Relaxed structures: PtNi4Al5

Films of PtNi4Al5 with (110) faces were cut to different thicknesses. Each has the bulk's composition, and bare surfaces. Indices refer to the conventional cell of the ordered crystal (P4/mmm). The in-plane lattice was held at the bulk's, and all atoms relaxed.

The (110) surface of PtNi4Al5 (P4/mmm), 4.1 Å film, relaxed in PBEsol (VASP):
20
Lattice="14.6847 0 0 0 4.084 0 0 0 15.0421" pbc="T T F"
Al 5.815 0 6.413
Al 8.87 0 6.413
Al 0 0 6.501
Al 2.93 0 6.478
Al 11.755 0 6.478
Pt 7.342 2.042 6.455
Ni 1.487 2.042 6.604
Ni 4.4 2.042 6.607
Ni 10.284 2.042 6.607
Ni 13.198 2.042 6.604
Ni 1.487 0 8.438
Ni 4.4 0 8.436
Ni 10.284 0 8.436
Ni 13.198 0 8.438
Al 0 2.042 8.541
Pt 7.342 0 8.588
Al 2.93 2.042 8.565
Al 5.815 2.042 8.629
Al 8.87 2.042 8.629
Al 11.755 2.042 8.565

The (110) surface of PtNi4Al5 (P4/mmm), 6.1 Å film, relaxed in PBEsol (VASP):
30
Lattice="14.6847 0 0 0 4.084 0 0 0 17.0842" pbc="T T F"
Al 5.76 0 6.342
Al 8.925 0 6.342
Al 0 0 6.466
Al 2.897 0 6.472
Al 11.788 0 6.472
Pt 7.342 2.042 6.504
Ni 4.35 2.042 6.628
Ni 10.335 2.042 6.628
Ni 1.449 2.042 6.652
Ni 13.236 2.042 6.652
Ni 1.453 0 8.542
Ni 4.381 0 8.542
Pt 7.342 0 8.542
Ni 10.303 0 8.542
Ni 13.232 0 8.542
Al 0 2.042 8.542
Al 2.913 2.042 8.542
Al 5.776 2.042 8.542
Al 8.909 2.042 8.542
Al 11.771 2.042 8.542
Ni 1.449 2.042 10.432
Ni 13.236 2.042 10.432
Ni 4.35 2.042 10.457
Ni 10.335 2.042 10.457
Al 0 0 10.618
Al 2.897 0 10.612
Al 11.788 0 10.612
Pt 7.342 2.042 10.58
Al 5.76 0 10.742
Al 8.925 0 10.742

The (110) surface of PtNi4Al5 (P4/mmm), 8.2 Å film, relaxed in PBEsol (VASP):
40
Lattice="14.6847 0 0 0 4.084 0 0 0 19.1263" pbc="T T F"
Al 5.76 0 6.342
Al 8.925 0 6.342
Al 0 0 6.485
Al 2.879 0 6.475
Al 11.805 0 6.475
Pt 7.342 2.042 6.523
Ni 4.303 2.042 6.605
Ni 10.382 2.042 6.605
Ni 1.439 2.042 6.657
Ni 13.246 2.042 6.657
Al 0 2.042 8.549
Al 2.892 2.042 8.544
Al 5.732 2.042 8.489
Al 8.953 2.042 8.489
Al 11.792 2.042 8.544
Ni 1.443 0 8.588
Ni 4.34 0 8.573
Pt 7.342 0 8.579
Ni 10.344 0 8.573
Ni 13.241 0 8.588
Ni 1.443 2.042 10.538
Pt 7.342 2.042 10.547
Ni 13.241 2.042 10.538
Al 0 0 10.577
Al 2.892 0 10.582
Al 5.732 0 10.638
Al 8.953 0 10.638
Al 11.792 0 10.582
Ni 4.34 2.042 10.553
Ni 10.344 2.042 10.553
Ni 1.439 0 12.469
Ni 4.303 0 12.521
Ni 10.382 0 12.521
Ni 13.246 0 12.469
Pt 7.342 0 12.603
Al 0 2.042 12.641
Al 2.879 2.042 12.651
Al 11.805 2.042 12.651
Al 5.76 2.042 12.784
Al 8.925 2.042 12.784
